Relaxed structures: Cu2ZnSnS4

In Cu2ZnSnS4, every Sn atom was replaced by Ti, Ge or Zr. Each began in the structure of Cu2ZnSnS4, and the atoms and the lattice relaxed within its symmetry.

Cu2ZnTiS4 (I-42m), relaxed in PBEsol (GPAW):
{"group": "I-42m", "cell": {"a": 5.325, "c": 10.413}, "sites": [["Cu", "4d", 0, 0.5, 0.25], ["S", "8i", 0.247, 0.247, 0.3721], ["Ti", "2b", 0, 0, 0.5], ["Zn", "2a", 0, 0, 0]]}

Cu2ZnGeS4 (I-42m), relaxed in PBEsol (GPAW):
{"group": "I-42m", "cell": {"a": 5.266, "c": 10.565}, "sites": [["Cu", "4d", 0, 0.5, 0.25], ["Ge", "2b", 0, 0, 0.5], ["S", "8i", 0.2443, 0.2443, 0.3717], ["Zn", "2a", 0, 0, 0]]}

Cu2ZnGeS4 (I-42m), held on the lattice of Cu2ZnSnS4, relaxed in PBEsol (GPAW):
{"group": "I-42m", "cell": {"a": 5.379, "c": 10.779}, "sites": [["Cu", "4d", 0, 0.5, 0.25], ["Ge", "2b", 0, 0, 0.5], ["S", "8i", 0.2431, 0.2431, 0.3721], ["Zn", "2a", 0, 0, 0]]}
